Relaxed structures: AgGaSeTe

Films of AgGaSeTe with (11-20) faces were cut to different thicknesses. Each has the bulk's composition, and bare surfaces. The in-plane lattice was held at the bulk's, and all atoms relaxed.

The (11-20) surface of AgGaSeTe (P3m1), 3.8 Å film, relaxed in PBEsol (VASP):
8
Lattice="6.8767 0 0 0 6.652 0 0 0 14.9203" pbc="T T F"
Te 1.319 1.247 5.916
Se 5.551 4.573 6.191
Ag 3.49 1.247 7.368
Ga 6.831 2.91 7.46
Ga 6.831 6.236 7.46
Ag 3.49 4.573 7.553
Se 5.551 1.247 8.729
Te 1.319 4.573 9.004

The (11-20) surface of AgGaSeTe (P3m1), 5.8 Å film, relaxed in PBEsol (VASP):
12
Lattice="6.8767 0 0 0 6.652 0 0 0 16.8406" pbc="T T F"
Te 1.838 1.521 5.804
Se 5.52 4.885 6.278
Ag 3.428 3.536 6.529
Ga 0.154 3.088 6.896
Ag 2.643 1.333 8.42
Se 5.511 1.667 8.42
Te 1.673 4.907 8.42
Ga 6.115 5.944 8.42
Ga 0.154 3.088 9.944
Ag 3.428 3.536 10.311
Se 5.52 4.885 10.562
Te 1.838 1.521 11.037

The (11-20) surface of AgGaSeTe (P3m1), 7.7 Å film, relaxed in PBEsol (VASP):
16
Lattice="6.8767 0 0 0 6.652 0 0 0 18.7608" pbc="T T F"
Te 1.268 1.247 5.438
Se 5.616 4.573 5.695
Ag 3.384 1.244 6.966
Ga 6.825 2.903 7.008
Ga 6.825 6.243 7.008
Ag 3.577 4.577 7.068
Se 5.483 1.247 8.262
Te 1.407 4.574 8.492
Te 1.407 1.248 10.269
Se 5.483 4.573 10.499
Ag 3.577 1.251 11.693
Ga 6.825 2.917 11.753
Ag 3.384 4.57 11.794
Ga 6.825 6.229 11.753
Se 5.616 1.247 13.066
Te 1.268 4.573 13.323

The (11-20) surface of AgGaSeTe (P3m1), 9.6 Å film, relaxed in PBEsol (VASP):
20
Lattice="6.8767 0 0 0 6.652 0 0 0 20.6811" pbc="T T F"
Te 1.647 1.647 5.347
Ag 3.458 3.433 6.06
Se 5.466 4.873 6.115
Ga 0.124 3.1 6.771
Ag 2.764 1.297 7.838
Se 5.462 1.642 8.135
Te 1.687 5.026 8.109
Ga 6.095 5.991 8.197
Te 1.563 1.418 10.341
Ag 4.13 2.377 10.341
Ga 0.863 3.903 10.341
Se 5.366 4.805 10.341
Se 5.462 1.642 12.546
Ga 6.095 5.991 12.484
Te 1.687 5.026 12.572
Ag 2.764 1.297 12.843
Ga 0.124 3.1 13.91
Ag 3.458 3.433 14.621
Se 5.466 4.873 14.566
Te 1.647 1.647 15.335
